Relaxed structures: Ta3Nb3Br16

Biaxial strain was applied to Ta3Nb3Br16 in the (001) plane. Positive strain is tensile. Indices refer to the conventional cell of the ordered crystal (Cm). On the hexagonal axes of the simpler crystal in which Nb and Ta aren't told apart, (001) is of the type {0001}. The atoms and the rest of the lattice relaxed, so that the only stress is the imposed one.

Ta3Nb3Br16 (Cm), -0.5% biaxial strain in the (001) plane, relaxed in PBE+D3(BJ) (GPAW):
{"group": "Cm", "cell": {"a": 12.142, "b": 7.009, "c": 13.543, "beta": 107.4}, "sites": [["Br", "2a", 0.1193, 0, 0.865], ["Br", "2a", 0.1353, 0.5, 0.9062], ["Br", "2a", 0.205, 0.5, 0.6154], ["Br", "2a", 0.2148, 0, 0.6429], ["Br", "2a", 0.286, 0.5, 0.3569], ["Br", "2a", 0.2931, 0, 0.383], ["Br", "2a", 0.3641, 0, 0.0931], ["Br", "2a", 0.383, 0.5, 0.1359], ["Br", "4b", 0.0433, 0.2484, 0.3841], ["Br", "4b", 0.1282, 0.2446, 0.1354], ["Br", "4b", 0.3747, 0.2548, 0.8646], ["Br", "4b", 0.4537, 0.2501, 0.6168], ["Nb", "2a", 0.0509, 0.5, 0.2479], ["Nb", "4b", 0.1518, 0.2973, 0.7522], ["Ta", "2a", 0.4489, 0, 0.7529], ["Ta", "4b", 0.3481, 0.2029, 0.2473]]}

Ta3Nb3Br16 (Cm), +0.5% biaxial strain in the (001) plane, relaxed in PBE+D3(BJ) (GPAW):
{"group": "Cm", "cell": {"a": 12.265, "b": 7.079, "c": 13.498, "beta": 107.64}, "sites": [["Br", "2a", 0.1194, 0, 0.8645], ["Br", "2a", 0.1353, 0.5, 0.9068], ["Br", "2a", 0.2044, 0.5, 0.6159], ["Br", "2a", 0.2152, 0, 0.6438], ["Br", "2a", 0.2858, 0.5, 0.356], ["Br", "2a", 0.2939, 0, 0.3826], ["Br", "2a", 0.3638, 0, 0.0926], ["Br", "2a", 0.3828, 0.5, 0.1363], ["Br", "4b", 0.0427, 0.2496, 0.3837], ["Br", "4b", 0.1286, 0.2449, 0.1359], ["Br", "4b", 0.3745, 0.2542, 0.8641], ["Br", "4b", 0.4542, 0.2488, 0.6172], ["Nb", "2a", 0.0502, 0.5, 0.2475], ["Nb", "4b", 0.1516, 0.2982, 0.7527], ["Ta", "2a", 0.4496, 0, 0.7534], ["Ta", "4b", 0.3483, 0.202, 0.2468]]}

Ta3Nb3Br16 (Cm), +1% biaxial strain in the (001) plane, relaxed in PBE+D3(BJ) (GPAW):
{"group": "Cm", "cell": {"a": 12.326, "b": 7.114, "c": 13.478, "beta": 107.76}, "sites": [["Br", "2a", 0.1194, 0, 0.8643], ["Br", "2a", 0.1354, 0.5, 0.9071], ["Br", "2a", 0.2041, 0.5, 0.6162], ["Br", "2a", 0.2154, 0, 0.6442], ["Br", "2a", 0.2857, 0.5, 0.3556], ["Br", "2a", 0.2943, 0, 0.3823], ["Br", "2a", 0.3637, 0, 0.0923], ["Br", "2a", 0.3826, 0.5, 0.1365], ["Br", "4b", 0.0423, 0.2502, 0.3834], ["Br", "4b", 0.1288, 0.245, 0.1362], ["Br", "4b", 0.3744, 0.2539, 0.8639], ["Br", "4b", 0.4545, 0.248, 0.6175], ["Nb", "2a", 0.0497, 0.5, 0.2472], ["Nb", "4b", 0.1515, 0.2987, 0.7529], ["Ta", "2a", 0.45, 0, 0.7536], ["Ta", "4b", 0.3483, 0.2015, 0.2466]]}

Ta3Nb3Br16 (Cm), +1% biaxial strain in the (001) plane, other dimensions held, relaxed in PBE+D3(BJ) (GPAW):
{"group": "Cm", "cell": {"a": 12.326, "b": 7.114, "c": 13.533, "beta": 107.69}, "sites": [["Br", "2a", 0.1173, 0, 0.8631], ["Br", "2a", 0.1361, 0.5, 0.9072], ["Br", "2a", 0.2058, 0.5, 0.6181], ["Br", "2a", 0.2144, 0, 0.6448], ["Br", "2a", 0.2845, 0.5, 0.3554], ["Br", "2a", 0.2959, 0, 0.3834], ["Br", "2a", 0.3648, 0, 0.0935], ["Br", "2a", 0.3805, 0.5, 0.1361], ["Br", "4b", 0.0453, 0.2521, 0.3821], ["Br", "4b", 0.1258, 0.2462, 0.1365], ["Br", "4b", 0.371, 0.2548, 0.8635], ["Br", "4b", 0.4579, 0.2497, 0.617], ["Nb", "2a", 0.4503, 0, 0.7528], ["Nb", "4b", 0.3485, 0.2013, 0.2471], ["Ta", "2a", 0.05, 0.5, 0.2464], ["Ta", "4b", 0.1517, 0.2985, 0.7534]]}
